Trigonal Ti2Au4Cd3 from first principles

This crystal was derived from Zr2Au4Zn3 (C2/m) by replacing Zn by Cd, then replacing Zr by Ti.

Method
The geometry is from r2SCAN (our DFT code, 500 eV cutoff) under symmetry constraints. Values from the hybrid HSE06 (our DFT code) and PBEsol (our DFT code) follow a separate relaxation.

Computing times, on virtual CPUs of a shared AMD EPYC server
Method | k-points | One run
r2SCAN (our DFT code) | 8×8×4 | 56 s on 1 CPU
PBEsol (our DFT code) | 8×8×4 | 43 s on 1 CPU
LAK (VASP) | 8×8×4 | not given
HSE06 (our DFT code) | 8×8×4 | 93 s on 8 CPUs
HSEsol (our DFT code) | 8×8×4 | 81 s on 8 CPUs
PBEsol+DMFT (w2dynamics) | 10×10×4 | not given
One run is the wall time to compute the 9-atom cell from scratch, at fixed geometry with those k-points, plus any analysis of its bands, orbitals and charges, which differs between methods. DMFT's k-points and times are for primitive cells, which can have fewer atoms, and one run covers its bands and all the iterations of its loop.

A machine-learned potential finds that this structure, once disturbed, distorts and gains at least 6 meV per atom. r2SCAN: This metal's shear constants change too much with the k-mesh or smearing to give. HSE06 tends to make a metal's bands too wide and its moments too large, so a GGA is often nearer to measurement. The density of states is a broadened average over interpolated bands, and can be 20% or more from the value at the Fermi level itself.

Structure
data_Ti2Au4Cd3
_symmetry_space_group_name_H-M 'P-3m1'
_symmetry_Int_Tables_number 164
_cell_length_a 4.634
_cell_length_b 4.634
_cell_length_c 8.755
_cell_angle_alpha 90
_cell_angle_beta 90
_cell_angle_gamma 120
loop_
_atom_site_label
_atom_site_fract_x
_atom_site_fract_y
_atom_site_fract_z
Cd1 0 0 0
Cd2 0.6667 0.3333 0.4377
Ti1 0.3333 0.6667 0.2086
Au1 0 0 0.3269
Au2 0.6667 0.3333 0.1113

Properties
Property | Method and value
Formation energy (eV/atom) | r2SCAN gives −0.245, HSE06 gives −0.205, PBEsol gives −0.244
Volume per atom (Å³) | r2SCAN gives 18.09, HSE06 gives 18.13, PBEsol gives 17.62
Bulk modulus (GPa) | r2SCAN gives 121, PBEsol gives 130
Density of states at E_F (states/eV per atom) | r2SCAN gives 0.61, HSE06 gives 0.45, PBEsol gives 0.65
Shear modulus (GPa) | PBEsol gives 30

It has no band gap in r2SCAN, and the states at the Fermi level are mainly Ti d. It has none in HSE06 or HSEsol either. Dynamical mean-field theory (PBEsol+DMFT in w2dynamics; U = 3.7 eV and J = 0.57 eV on Ti d) describes the paramagnet at 600 K. Such results depend on U and J. The paramagnet is a Fermi liquid. It has a mass enhancement of 1.3 and no large unscreened d moment.

Stability
At 0 K, PBEsol finds no imaginary vibration at the zone centre, though the machine-learned potential PET-MAD-S 1.6 finds it unstable, with imaginary vibration in a supercell of 72 atoms (down to 26i cm⁻¹).